Trigonal Sr2In2AlPb from first principles

This crystal was modelled from Sr2In2GaPb (P3m1; itself made from SrHgPb by substitution) by replacing Ga by Al.

The geometry is from PBE (GPAW, 550 eV cutoff) under symmetry constraints.

Computing times, on virtual CPUs of a shared server
Method | k-points | One run
PBE (GPAW) | 8×8×4 | 2.1 min on 2 CPUs
r2SCAN (VASP) | 8×8×4 | not given
One run is the wall time to compute the 6-atom cell from scratch, at fixed geometry with those k-points, plus any analysis of its bands, orbitals and charges, which differs between methods.

The density of states is a broadened average over interpolated bands, and can be 20% or more from the value at the Fermi level itself.

The crystal is trigonal (P3m1). Its primitive cell in fractional coordinates:
a, b, c = 4.977, 4.977, 8.61 Å; α, β, γ = 90°, 90°, 120°
Al 0.6667 0.3333 0.3829
Sr 0 0 0.1845
Sr 0 0 0.6641
In 0.6667 0.3333 0.9998
In 0.3333 0.6667 0.4295
Pb 0.3333 0.6667 0.8792

Formation energy (eV/atom): PBE gives −0.353
Volume per atom (Å³): PBE gives 30.79
Density of states at E_F (states/eV per atom): PBE gives 0.54

It has no band gap in PBE. The machine-learned potential PET-OMat-S has no result, as it relaxes the parent to another structure.